Relaxed structures: Ag

The amount of In in Ag was varied, by putting it in place of one Ag atom in cells of 36, 24 and 16 atoms. In each cell the atoms and the lattice relaxed.

In substituting for Ag in Ag (P63/mmc), 2.78% In, relaxed in PBE (Quantum ESPRESSO):
{"group": "P-6m2", "cell": {"a": 8.81, "c": 9.64}, "sites": [["Ag", "1b", 0, 0, 0.5], ["Ag", "1c", "1/3", "2/3", 0], ["Ag", "1d", "1/3", "2/3", 0.5], ["Ag", "1e", "2/3", "1/3", 0], ["Ag", "1f", "2/3", "1/3", 0.5], ["Ag", "6l", 0.0003, 0.3355, 0], ["Ag", "6m", 0.3338, 0.0004, 0.5], ["Ag", "6n", 0.1114, 0.5557, 0.2502], ["Ag", "6n", 0.112, 0.224, 0.252], ["Ag", "6n", 0.4451, 0.2225, 0.2501], ["In", "1a", 0, 0, 0]]}

In substituting for Ag in Ag (P63/mmc), 4.17% In, relaxed in PBE (Quantum ESPRESSO):
{"group": "R32", "cell": {"a": 10.178, "c": 14.503}, "sites": [["Ag", "6c", 0, 0, 0.3332], ["Ag", "9d", 0, 0.5004, 0], ["Ag", "9e", 0, 0.1662, 0.5], ["Ag", "9e", 0, 0.6666, 0.5], ["Ag", "18f", 0.0007, 0.1683, 0.1678], ["Ag", "18f", 0.0024, 0.501, 0.3333], ["In", "3a", 0, 0, 0]]}

In substituting for Ag in Ag (P63/mmc), 6.25% In, relaxed in PBE (Quantum ESPRESSO):
{"group": "Fmm2", "cell": {"a": 9.666, "b": 11.749, "c": 10.218}, "sites": [["Ag", "4a", 0, 0, 0.4573], ["Ag", "8b", 0.25, 0.25, 0.2923], ["Ag", "8c", 0, 0.1251, 0.7064], ["Ag", "8c", 0, 0.1264, 0.2094], ["Ag", "8c", 0, 0.2484, 0.458], ["Ag", "8d", 0.2481, 0, 0.2912], ["Ag", "16e", 0.2485, 0.1257, 0.5425], ["In", "4a", 0, 0, 0.9583]]}

In substituting for Ag in Ag (P63/mmc), 6.25% In, relaxed in r2SCAN+D3(BJ) (VASP):
{"group": "Fmm2", "cell": {"a": 9.486, "b": 11.531, "c": 10.037}, "sites": [["Ag", "4a", 0, 0, 0.4574], ["Ag", "8b", 0.25, 0.25, 0.2922], ["Ag", "8c", 0, 0.125, 0.7065], ["Ag", "8c", 0, 0.1261, 0.209], ["Ag", "8c", 0, 0.2482, 0.4579], ["Ag", "8d", 0.2482, 0, 0.2915], ["Ag", "16e", 0.2487, 0.1256, 0.5426], ["In", "4a", 0, 0, 0.9581]]}
